Computed properties of Pt2RhCu9 (P4/mmm)

Pt2RhCu9 was built from Pt2NiCu9 (P4/mmm; itself made from PtCu3 by substitution) by replacing Ni by Rh.

Method
GPAW relaxed the cell in PBEsol, with GPAW's PBE PAW data sets, plane waves to 650 eV, Gaussian smearing of 0.1 eV. That geometry also served for LAK (VASP). A copy was also relaxed with the machine-learned potential MACE-MPA-0.

Computing times, on virtual CPUs of a shared server
Method | k-points | One run
PBEsol (GPAW) | 9×9×3 | 1.9 min on 6 CPUs
LAK (VASP) | 9×9×3 | not given
MACE-MPA-0 | n/a | under 1 s on 1 CPU
One run is the wall time to compute the 12-atom cell from scratch, at fixed geometry with those k-points, plus any analysis of its bands, orbitals and charges, which differs between methods.

The density of states is a broadened average over interpolated bands, and can be 20% or more from the value at the Fermi level itself.

Structure
The crystal is tetragonal (P4/mmm). Its primitive cell in POSCAR format:
Pt2RhCu9
1.0
0 3.6659 0
0 0 3.6659
10.9856 0 0
Rh Cu Pt
1 9 2
Direct
0 0 0.5
0 0.5 0
0.5 0.5 0.8324
0.5 0 0
0 0.5 0.3351
0.5 0.5 0.1676
0.5 0 0.3351
0 0.5 0.6649
0.5 0.5 0.5
0.5 0 0.6649
0 0 0.8324
0 0 0.1676

Stability
At 0 K, MACE-MPA-0 finds no imaginary vibration in a supercell of 48 atoms.

Properties
Property | PBEsol | MACE-MPA-0 | LAK
Formation energy (eV/atom) | −0.062 | −0.084 | n/a
Volume per atom (Å³) | 12.30 | 12.89 | n/a
Bulk modulus (GPa) | n/a | 149 | n/a
Density of states within 0.4 eV of E_F (states/eV per atom) | 0.56 | n/a | 0.49

It has no band gap in PBEsol, and the states at the Fermi level are mainly Cu d and Rh d.